Crystal record: Y2ZnPd3 (R-3m)

This crystal was derived from Y2IrNi3 (R-3m) by replacing Ir by Zn, then replacing Ni by Pd.

The geometry is from PBEsol (our DFT code, 420 eV cutoff) under symmetry constraints. Values from the hybrid HSE06 (our DFT code), the machine-learned potential PET-OMat-S and r2SCAN (our DFT code) follow a separate relaxation.

Computing times, on virtual CPUs of a shared AMD EPYC server
Method | k-points | One run
PBEsol (our DFT code) | 8×8×8 | 25 s on 1 CPU
r2SCAN (our DFT code) | 8×8×8 | 26 s on 1 CPU
MS1 (VASP) | 8×8×8 | not given
HSE06 (our DFT code) | 7×7×7 | 40 s on 6 CPUs
HISS (our DFT code) | 7×7×7 | 33 s on 6 CPUs
PET-OMat-S | n/a | under 1 s on 1 CPU
PBEsol+DMFT (w2dynamics) | 8×8×8 | not given
One run is the wall time to compute the 6-atom cell from scratch, at fixed geometry with those k-points, plus any analysis of its bands, orbitals and charges, which differs between methods. DMFT's k-points and times are for primitive cells, which can have fewer atoms, and one run covers its bands and all the iterations of its loop.

HSE06 tends to make a metal's bands too wide and its moments too large, so a GGA is often nearer to measurement. The density of states is a broadened average over interpolated bands, and can be 20% or more from the value at the Fermi level itself.

The crystal is trigonal (R-3m). Its primitive cell in JSON:
{"lattice_angstrom": [[2.7571, 1.5918, 4.1144], [-2.7571, 1.5918, 4.1144], [0.0, -3.1837, 4.1144]], "species": ["Pd", "Pd", "Pd", "Y", "Y", "Zn"], "fractional": [[0.0, 0.0, 0.5], [0.5, 0.0, 0.0], [0.0, 0.5, 0.0], [0.3712, 0.3712, 0.3712], [0.6288, 0.6288, 0.6288], [0.0, 0.0, 0.0]]}

Property | Method and value
Formation energy (eV/atom) | PBEsol gives −0.784, HSE06 gives −0.894, PET-OMat-S gives −0.778, r2SCAN gives −0.794
Volume per atom (Å³) | PBEsol gives 18.06, HSE06 gives 18.77, PET-OMat-S gives 18.93, r2SCAN gives 18.56
Bulk modulus (GPa) | PBEsol gives 122, HSE06 gives 107, PET-OMat-S gives 99, r2SCAN gives 115
Density of states at E_F (states/eV per atom) | PBEsol gives 0.51, HSE06 gives 0.42, r2SCAN gives 0.51
Shear modulus (GPa) | PBEsol gives 49, HSE06 gives 38, PET-OMat-S gives 34, r2SCAN gives 42
Debye temperature from elasticity (K) | PBEsol gives 302, HSE06 gives 270, PET-OMat-S gives 257, r2SCAN gives 284

It has no band gap in PBEsol. It has none in HSE06 or HISS either. Dynamical mean-field theory (PBEsol+DMFT in w2dynamics; U = 5.1 eV and J = 0.7 eV on Pd d) describes the paramagnet at 600 K. Such results depend on U and J. The paramagnet is a Fermi liquid. It has a mass enhancement of 1.0 and no large unscreened d moment.

At 0 K, PBEsol finds no imaginary vibration at the zone centre.